Relaxed structures: SiO2

Biaxial strain was applied to SiO2 in the (001) plane. Positive strain is tensile. The atoms and the rest of the lattice relaxed, so that the only stress is the imposed one.

SiO2 (Cc), relaxed in HSE06 (VASP):
{"group": "Cc", "cell": {"a": 5.102, "b": 8.779, "c": 8.392, "beta": 91.18}, "sites": [["O", "4a", 0.2918, 0.1784, 0.0634], ["O", "4a", 0.2925, 0.2604, 0.5947], ["O", "4a", 0.45, 0.4592, 0.0303], ["O", "4a", 0.4692, 0.3296, 0.3129], ["Si", "4a", 0.0003, 0.1376, 0.0002], ["Si", "4a", 0.0019, 0.1974, 0.6256]]}

SiO2 (Cc), -0.75% biaxial strain in the (001) plane, relaxed in HSE06 (VASP):
{"group": "Cc", "cell": {"a": 5.061, "b": 8.711, "c": 8.394, "beta": 91.46}, "sites": [["O", "4a", 0.0313, 0.1708, 0.1871], ["O", "4a", 0.0587, 0.0433, 0.4713], ["O", "4a", 0.2027, 0.2414, 0.9042], ["O", "4a", 0.2038, 0.3283, 0.4359], ["Si", "4a", 0.4981, 0.3008, 0.8741], ["Si", "4a", 0.4998, 0.3642, 0.5002]]}

SiO2 (Cc), -0.75% biaxial strain in the (001) plane, relaxed in PBEsol (VASP):
{"group": "Cc", "cell": {"a": 5.047, "b": 8.666, "c": 8.38, "beta": 91.8}, "sites": [["O", "4a", 0.3025, 0.1605, 0.0635], ["O", "4a", 0.3042, 0.2615, 0.6021], ["O", "4a", 0.435, 0.4498, 0.0229], ["O", "4a", 0.4613, 0.3276, 0.313], ["Si", "4a", 0.0001, 0.1313, 0.9998], ["Si", "4a", 0.0024, 0.2045, 0.6259]]}

SiO2 (Cc), -0.75% biaxial strain in the (001) plane, relaxed in r2SCAN (VASP):
{"group": "Cc", "cell": {"a": 5.038, "b": 8.544, "c": 8.274, "beta": 92.34}, "sites": [["O", "4a", 0.0335, 0.1714, 0.1872], ["O", "4a", 0.0651, 0.0615, 0.4848], ["O", "4a", 0.198, 0.2268, 0.8962], ["O", "4a", 0.2001, 0.3506, 0.4302], ["Si", "4a", 0.0002, 0.1225, 0.0004], ["Si", "4a", 0.4974, 0.2868, 0.874]]}

SiO2 (Cc), +0.75% biaxial strain in the (001) plane, relaxed in HSE06 (VASP):
{"group": "Cc", "cell": {"a": 5.137, "b": 8.843, "c": 8.384, "beta": 90.88}, "sites": [["O", "4a", 0.2876, 0.1845, 0.0621], ["O", "4a", 0.2878, 0.2638, 0.595], ["O", "4a", 0.4604, 0.4607, 0.0313], ["O", "4a", 0.4676, 0.3298, 0.313], ["Si", "4a", 0.0004, 0.1386, 0.0005], ["Si", "4a", 0.0019, 0.1963, 0.6253]]}

SiO2 (Cc), +0.75% biaxial strain in the (001) plane, relaxed in PBEsol (VASP):
{"group": "Cc", "cell": {"a": 5.124, "b": 8.797, "c": 8.375, "beta": 91.28}, "sites": [["O", "4a", 0.037, 0.1713, 0.187], ["O", "4a", 0.0498, 0.0466, 0.4748], ["O", "4a", 0.2048, 0.2344, 0.8998], ["O", "4a", 0.2053, 0.3287, 0.437], ["Si", "4a", 0.4978, 0.2982, 0.8747], ["Si", "4a", 0.4997, 0.3665, 0.4995]]}

SiO2 (Cc), +0.75% biaxial strain in the (001) plane, relaxed in r2SCAN (VASP):
{"group": "Cc", "cell": {"a": 5.114, "b": 8.673, "c": 8.273, "beta": 91.75}, "sites": [["O", "4a", 0.0308, 0.1704, 0.1871], ["O", "4a", 0.0509, 0.0579, 0.4826], ["O", "4a", 0.2072, 0.223, 0.8985], ["O", "4a", 0.208, 0.3398, 0.4302], ["Si", "4a", 0.4976, 0.2896, 0.8746], ["Si", "4a", 0.4999, 0.3751, 0.4997]]}

SiO2 (Cc), +1.5% biaxial strain in the (001) plane, relaxed in HSE06 (VASP):
{"group": "Cc", "cell": {"a": 5.176, "b": 8.909, "c": 8.387, "beta": 90.61}, "sites": [["O", "4a", 0.0301, 0.0368, 0.4669], ["O", "4a", 0.0303, 0.1695, 0.187], ["O", "4a", 0.218, 0.308, 0.4378], ["O", "4a", 0.2182, 0.2336, 0.9069], ["Si", "4a", 0.4982, 0.3056, 0.875], ["Si", "4a", 0.4995, 0.3598, 0.4992]]}

SiO2 (Cc), +1.5% biaxial strain in the (001) plane, relaxed in PBEsol (VASP):
{"group": "Cc", "cell": {"a": 5.162, "b": 8.862, "c": 8.381, "beta": 90.98}, "sites": [["O", "4a", 0.2903, 0.1785, 0.0621], ["O", "4a", 0.2903, 0.2671, 0.599], ["O", "4a", 0.4589, 0.4562, 0.0273], ["O", "4a", 0.4635, 0.3291, 0.3131], ["Si", "4a", 0.0004, 0.1355, 0.0008], ["Si", "4a", 0.0022, 0.1997, 0.625]]}

SiO2 (Cc), +1.5% biaxial strain in the (001) plane, relaxed in r2SCAN (VASP):
{"group": "Cc", "cell": {"a": 5.152, "b": 8.738, "c": 8.273, "beta": 91.41}, "sites": [["O", "4a", 0.2873, 0.1663, 0.0699], ["O", "4a", 0.2876, 0.2797, 0.6002], ["O", "4a", 0.4576, 0.4439, 0.0185], ["O", "4a", 0.4706, 0.3302, 0.3129], ["Si", "4a", 0.0002, 0.126, 0.0006], ["Si", "4a", 0.0023, 0.2091, 0.625]]}

SiO2 (Cc), +1.5% biaxial strain in the (001) plane, other dimensions held, relaxed in HSE06 (VASP):
{"group": "Cc", "cell": {"a": 5.176, "b": 8.909, "c": 8.396, "beta": 91.21}, "sites": [["O", "4a", 0.0234, 0.1686, 0.1872], ["O", "4a", 0.0357, 0.0373, 0.4672], ["O", "4a", 0.2186, 0.3101, 0.4341], ["O", "4a", 0.2187, 0.2347, 0.9101], ["Si", "4a", 0.498, 0.3055, 0.8751], ["Si", "4a", 0.5, 0.3604, 0.4991]]}

SiO2 (Cc), +1.5% biaxial strain in the (001) plane, other dimensions held, relaxed in PBEsol (VASP):
{"group": "Cc", "cell": {"a": 5.162, "b": 8.862, "c": 8.377, "beta": 91.55}, "sites": [["O", "4a", 0.0329, 0.1703, 0.1872], ["O", "4a", 0.0436, 0.0451, 0.4737], ["O", "4a", 0.2101, 0.232, 0.9024], ["O", "4a", 0.2102, 0.3236, 0.4354], ["Si", "4a", 0.0001, 0.1343, 0.9991], ["Si", "4a", 0.4975, 0.2994, 0.875]]}

SiO2 (Cc), +1.5% biaxial strain in the (001) plane, other dimensions held, relaxed in r2SCAN (VASP):
{"group": "Cc", "cell": {"a": 5.153, "b": 8.738, "c": 8.272, "beta": 92.07}, "sites": [["O", "4a", 0.2865, 0.1638, 0.0734], ["O", "4a", 0.2868, 0.2807, 0.5982], ["O", "4a", 0.4542, 0.4423, 0.0173], ["O", "4a", 0.4759, 0.3311, 0.3127], ["Si", "4a", 0.0025, 0.2101, 0.625], ["Si", "4a", 0.4997, 0.3756, 0.5007]]}
